Relaxed structures: Rb4STe

In Rb4STe, every Rb atom was replaced by K or Cs. Each began in the structure of Rb4STe, and the atoms and the lattice relaxed within its symmetry.

Rb4STe (R-3m), relaxed in PBEsol0 (VASP):
{"group": "R-3m", "cell": {"a": 5.694, "c": 27.942}, "sites": [["Rb", "6c", 0, 0, 0.1311], ["Rb", "6c", 0, 0, 0.3819], ["S", "3b", 0, 0, 0.5], ["Te", "3a", 0, 0, 0]]}

Rb4STe (R-3m), relaxed in HSE06 (VASP):
{"group": "R-3m", "cell": {"a": 5.785, "c": 28.29}, "sites": [["Rb", "6c", 0, 0, 0.1311], ["Rb", "6c", 0, 0, 0.3817], ["S", "3b", 0, 0, 0.5], ["Te", "3a", 0, 0, 0]]}

K4STe (R-3m), relaxed in PBEsol (VASP):
{"group": "R-3m", "cell": {"a": 5.466, "c": 26.734}, "sites": [["K", "6c", 0, 0, 0.1314], ["K", "6c", 0, 0, 0.3819], ["S", "3b", 0, 0, 0.5], ["Te", "3a", 0, 0, 0]]}

K4STe (R-3m), relaxed in PBEsol0 (VASP):
{"group": "R-3m", "cell": {"a": 5.458, "c": 26.731}, "sites": [["K", "6c", 0, 0, 0.1314], ["K", "6c", 0, 0, 0.382], ["S", "3b", 0, 0, 0.5], ["Te", "3a", 0, 0, 0]]}

K4STe (R-3m), relaxed in HSE06 (VASP):
{"group": "R-3m", "cell": {"a": 5.532, "c": 27.032}, "sites": [["K", "6c", 0, 0, 0.1313], ["K", "6c", 0, 0, 0.3819], ["S", "3b", 0, 0, 0.5], ["Te", "3a", 0, 0, 0]]}

Cs4STe (R-3m), relaxed in PBEsol (VASP):
{"group": "R-3m", "cell": {"a": 5.941, "c": 29.248}, "sites": [["Cs", "6c", 0, 0, 0.1307], ["Cs", "6c", 0, 0, 0.382], ["S", "3b", 0, 0, 0.5], ["Te", "3a", 0, 0, 0]]}

Cs4STe (R-3m), relaxed in PBEsol0 (VASP):
{"group": "R-3m", "cell": {"a": 5.939, "c": 29.298}, "sites": [["Cs", "6c", 0, 0, 0.1307], ["Cs", "6c", 0, 0, 0.3821], ["S", "3b", 0, 0, 0.5], ["Te", "3a", 0, 0, 0]]}

Cs4STe (R-3m), relaxed in HSE06 (VASP):
{"group": "R-3m", "cell": {"a": 6.06, "c": 29.702}, "sites": [["Cs", "6c", 0, 0, 0.1307], ["Cs", "6c", 0, 0, 0.3817], ["S", "3b", 0, 0, 0.5], ["Te", "3a", 0, 0, 0]]}

K4STe (R-3m), held on the lattice of Rb4STe, relaxed in r2SCAN (VASP):
{"group": "R-3m", "cell": {"a": 5.778, "c": 28.296}, "sites": [["K", "6c", 0, 0, 0.1307], ["K", "6c", 0, 0, 0.3816], ["S", "3b", 0, 0, 0.5], ["Te", "3a", 0, 0, 0]]}

K4STe (R-3m), held on the lattice of Rb4STe, relaxed in PBEsol (VASP):
{"group": "R-3m", "cell": {"a": 5.703, "c": 27.929}, "sites": [["K", "6c", 0, 0, 0.1307], ["K", "6c", 0, 0, 0.3816], ["S", "3b", 0, 0, 0.5], ["Te", "3a", 0, 0, 0]]}

K4STe (R-3m), held on the lattice of Rb4STe, relaxed in PBEsol0 (VASP):
{"group": "R-3m", "cell": {"a": 5.695, "c": 27.94}, "sites": [["K", "6c", 0, 0, 0.1307], ["K", "6c", 0, 0, 0.3816], ["S", "3b", 0, 0, 0.5], ["Te", "3a", 0, 0, 0]]}

K4STe (R-3m), held on the lattice of Rb4STe, relaxed in HSE06 (VASP):
{"group": "R-3m", "cell": {"a": 5.785, "c": 28.29}, "sites": [["K", "6c", 0, 0, 0.1305], ["K", "6c", 0, 0, 0.3815], ["S", "3b", 0, 0, 0.5], ["Te", "3a", 0, 0, 0]]}
